Tetragonal InGaBi2 from first principles

The starting structure is a calculated one from the Alexandria database (agm002831889).

Method
We optimised the atoms and lattice with plane-wave r2SCAN in our DFT code, keeping the symmetry. For comparison we relaxed it with PBEsol (our DFT code) and the machine-learned potential PET-MAD-S 1.6.

Computing times, on virtual CPUs of a shared AMD EPYC server
Method | k-points | One run
r2SCAN (our DFT code) | 8×8×8 | 2.9 min on 2 CPUs
r2SCAN (VASP) | 8×8×8 | not given
PBEsol (our DFT code) | 8×8×8 | 2.5 min on 1 CPU
r2SCAN+rVV10 (our DFT code) | 8×8×8 | 1.9 min on 1 CPU
HSE06 (our DFT code) | 8×8×8 | 2.1 min on 16 CPUs
PET-MAD-S 1.6 | n/a | under 1 s on 1 CPU
One run is the wall time to compute the 8-atom cell from scratch, at fixed geometry with those k-points, plus any analysis of its bands, orbitals and charges, which differs between methods.

The density of states is a broadened average over interpolated bands, and can be 20% or more from the value at the Fermi level itself.

Structure
The crystal is tetragonal (I-42d). Its primitive cell in POSCAR format:
InGaBi2
1.0
-3.2818 3.2818 6.5273
3.2818 -3.2818 6.5273
3.2818 3.2818 -6.5273
Ga In Bi
2 2 4
Direct
0.25 0.75 0.5
0.5 0.5 0
0.75 0.25 0.5
0 0 0
0.6033 0.625 0.4783
0.375 0.8533 0.9783
0.1467 0.125 0.5217
0.875 0.3967 0.0217

Stability
At 0 K, PBEsol finds no imaginary vibration at the zone centre.

Properties
Formation energy (eV/atom): r2SCAN gives −0.049, PBEsol gives 0.056, PET-MAD-S 1.6 gives −0.057
Volume per atom (Å³): r2SCAN gives 35.15, PBEsol gives 34.67, PET-MAD-S 1.6 gives 35.10
Bulk modulus (GPa): PBEsol gives 39, PET-MAD-S 1.6 gives 36
Density of states at E_F (states/eV per atom): r2SCAN gives 0.05, PBEsol gives 0.09
Shear modulus (GPa): PBEsol gives 17, PET-MAD-S 1.6 gives 20
Debye temperature from elasticity (K): PBEsol gives 156, PET-MAD-S 1.6 gives 170
Highest phonon at Γ (cm⁻¹): PBEsol gives 177, PET-MAD-S 1.6 gives 176

It has no band gap in r2SCAN. It has none in HSE06 either.